Relaxed structures: InGa4AlN6

In InGa4AlN6, every In atom was replaced by Sc or Y. Each began in the structure of InGa4AlN6, and the atoms and the lattice relaxed within its symmetry.

InGa4AlN6 (P3m1), relaxed in LAK (VASP):
{"group": "P3m1", "cell": {"a": 3.26, "c": 15.99}, "sites": [["Al", "1a", 0, 0, 0.5104], ["Ga", "1a", 0, 0, 0.1575], ["Ga", "1a", 0, 0, 0.8321], ["Ga", "1c", "2/3", "1/3", 0.6692], ["Ga", "1c", "2/3", "1/3", 0.9949], ["In", "1c", "2/3", "1/3", 0.3364], ["N", "1a", 0, 0, 0.2795], ["N", "1a", 0, 0, 0.6287], ["N", "1a", 0, 0, 0.9553], ["N", "1c", "2/3", "1/3", 0.1181], ["N", "1c", "2/3", "1/3", 0.4754], ["N", "1c", "2/3", "1/3", 0.7925]]}

InGa4AlN6 (P3m1), relaxed in mBEEF (VASP):
{"group": "P3m1", "cell": {"a": 3.229, "c": 15.774}, "sites": [["Al", "1a", 0, 0, 0.5101], ["Ga", "1a", 0, 0, 0.1566], ["Ga", "1a", 0, 0, 0.8318], ["Ga", "1c", "2/3", "1/3", 0.6702], ["Ga", "1c", "2/3", "1/3", 0.9953], ["In", "1c", "2/3", "1/3", 0.3355], ["N", "1a", 0, 0, 0.2785], ["N", "1a", 0, 0, 0.6298], ["N", "1a", 0, 0, 0.9558], ["N", "1c", "2/3", "1/3", 0.1182], ["N", "1c", "2/3", "1/3", 0.4749], ["N", "1c", "2/3", "1/3", 0.7934]]}

ScGa4AlN6 (P3m1), relaxed in r2SCAN (our DFT code):
{"group": "P3m1", "cell": {"a": 3.216, "c": 15.682}, "sites": [["Al", "1a", 0, 0, 0.5069], ["Ga", "1a", 0, 0, 0.1606], ["Ga", "1a", 0, 0, 0.8319], ["Ga", "1c", "2/3", "1/3", 0.6675], ["Ga", "1c", "2/3", "1/3", 0.9962], ["N", "1a", 0, 0, 0.2843], ["N", "1a", 0, 0, 0.6277], ["N", "1a", 0, 0, 0.9569], ["N", "1c", "2/3", "1/3", 0.1213], ["N", "1c", "2/3", "1/3", 0.4703], ["N", "1c", "2/3", "1/3", 0.7926], ["Sc", "1c", "2/3", "1/3", 0.3337]]}

ScGa4AlN6 (P3m1), relaxed in PBEsol (our DFT code):
{"group": "P3m1", "cell": {"a": 3.214, "c": 15.665}, "sites": [["Al", "1a", 0, 0, 0.5062], ["Ga", "1a", 0, 0, 0.1611], ["Ga", "1a", 0, 0, 0.8318], ["Ga", "1c", "2/3", "1/3", 0.6673], ["Ga", "1c", "2/3", "1/3", 0.9965], ["N", "1a", 0, 0, 0.285], ["N", "1a", 0, 0, 0.6275], ["N", "1a", 0, 0, 0.9571], ["N", "1c", "2/3", "1/3", 0.1217], ["N", "1c", "2/3", "1/3", 0.4696], ["N", "1c", "2/3", "1/3", 0.7925], ["Sc", "1c", "2/3", "1/3", 0.3338]]}

YGa4AlN6 (P3m1), relaxed in r2SCAN (our DFT code):
{"group": "P3m1", "cell": {"a": 3.25, "c": 16.038}, "sites": [["Al", "1a", 0, 0, 0.5163], ["Ga", "1a", 0, 0, 0.152], ["Ga", "1a", 0, 0, 0.8323], ["Ga", "1c", "2/3", "1/3", 0.6724], ["Ga", "1c", "2/3", "1/3", 0.9922], ["N", "1a", 0, 0, 0.2725], ["N", "1a", 0, 0, 0.6343], ["N", "1a", 0, 0, 0.9545], ["N", "1c", "2/3", "1/3", 0.1145], ["N", "1c", "2/3", "1/3", 0.4802], ["N", "1c", "2/3", "1/3", 0.7946], ["Y", "1c", "2/3", "1/3", 0.3342]]}

YGa4AlN6 (P3m1), relaxed in PBEsol (our DFT code):
{"group": "P3m1", "cell": {"a": 3.247, "c": 16.02}, "sites": [["Al", "1a", 0, 0, 0.5156], ["Ga", "1a", 0, 0, 0.1525], ["Ga", "1a", 0, 0, 0.8322], ["Ga", "1c", "2/3", "1/3", 0.6721], ["Ga", "1c", "2/3", "1/3", 0.9924], ["N", "1a", 0, 0, 0.2731], ["N", "1a", 0, 0, 0.6341], ["N", "1a", 0, 0, 0.9547], ["N", "1c", "2/3", "1/3", 0.1149], ["N", "1c", "2/3", "1/3", 0.4794], ["N", "1c", "2/3", "1/3", 0.7945], ["Y", "1c", "2/3", "1/3", 0.3345]]}

YGa4AlN6 (P3m1), relaxed in LAK (VASP):
{"group": "P3m1", "cell": {"a": 3.284, "c": 16.176}, "sites": [["Al", "1a", 0, 0, 0.516], ["Ga", "1a", 0, 0, 0.152], ["Ga", "1a", 0, 0, 0.8323], ["Ga", "1c", "2/3", "1/3", 0.672], ["Ga", "1c", "2/3", "1/3", 0.9926], ["N", "1a", 0, 0, 0.273], ["N", "1a", 0, 0, 0.6335], ["N", "1a", 0, 0, 0.9548], ["N", "1c", "2/3", "1/3", 0.1148], ["N", "1c", "2/3", "1/3", 0.4803], ["N", "1c", "2/3", "1/3", 0.7945], ["Y", "1c", "2/3", "1/3", 0.3341]]}
